Orthorhombic Cs3VO4 from first principles

This crystal was modelled from Tl3VO4 (Imm2) by replacing Tl by Cs.

Our DFT code relaxed the cell in r2SCAN, with our DFT code's soft PAW datasets, plane waves to 500 eV, Gaussian smearing of 0.1 eV. A copy was also relaxed with the hybrid HSE06 (our DFT code), PBEsol (GPAW) and the machine-learned potential PET-OMat-S.

Computing times, on virtual CPUs of a shared AMD EPYC server
Method | k-points | One run
r2SCAN (our DFT code) | 9×9×9 | 4 min on 1 CPU
r2SCAN (GPAW) | 9×9×9 | not given
PBEsol (GPAW) | 9×9×9 | not given
r2SCAN (our DFT code, second run) | 9×9×9 | 2.5 min on 1 CPU
HISS (our DFT code) | 9×9×9 | 52 s on 16 CPUs
HSE06 (our DFT code) | 9×9×9 | 59 s on 16 CPUs
HSE06 (VASP) | 5×5×5 | not given
HSE06+BSE (VASP) | 5×5×5 | not given
PET-OMat-S | n/a | under 1 s on 1 CPU
One run is the wall time to compute the 8-atom cell from scratch, at fixed geometry with those k-points, plus any analysis of its bands, orbitals and charges, which differs between methods. The time of a method with +BSE in its name includes its semilocal bands and screening, but not the run whose gap it borrows.

The crystal is orthorhombic (Imm2). Its primitive cell in POSCAR format:
Cs3VO4
1.0
-3.1752 3.3997 -4.4297
3.1752 3.3997 4.4297
3.1752 -3.3997 -4.4297
O V Cs
4 1 3
Direct
0.3092 0.5891 0.2798
0.3092 0.0294 0.7202
0.4366 0.0973 0.3393
0.758 0.0973 0.6607
0.4556 0.9556 0.5
0.9939 0.9939 0
0.7391 0.4999 0.2392
0.2606 0.4999 0.7608

V has 4 O at 1.72 Å.

Property | Method and value
Band gap (eV) | r2SCAN gives 4.22, HSE06 gives 4.98, PBEsol gives 3.71
Formation energy (eV/atom) | r2SCAN gives −2.327, HSE06 gives −2.167, PBEsol gives −2.145
Volume per atom (Å³) | r2SCAN gives 23.91, HSE06 gives 24.45, PBEsol gives 23.27, PET-OMat-S gives 25.42
Harmonic-mean electron mass (m_e) | r2SCAN gives 0.756, HSE06 gives 0.623, PBEsol gives 0.673
Highest TO phonon at Γ (cm⁻¹) | HSE06 gives 863, PET-OMat-S gives 790

In r2SCAN the gap is direct; the valence edge is mainly O p. Excitons were added by the Bethe-Salpeter equation (HSE06+BSE, in VASP), on r2SCAN bands moved rigidly to the gap of HSE06. In tests, such excitons' binding energies lay 10 to 90% above those of published calculations. The ions are held still. In a polar crystal their screening weakens the real binding, at times severalfold if it is well under 1 eV. In HSE06+BSE, the lowest direct exciton's binding energy is 2.51 eV. The binding energy counts from the smallest direct gap, and that exciton is dark or weak.

At 0 K, HSE06 finds no imaginary vibration at the zone centre, though PET-OMat-S finds it unstable against strain.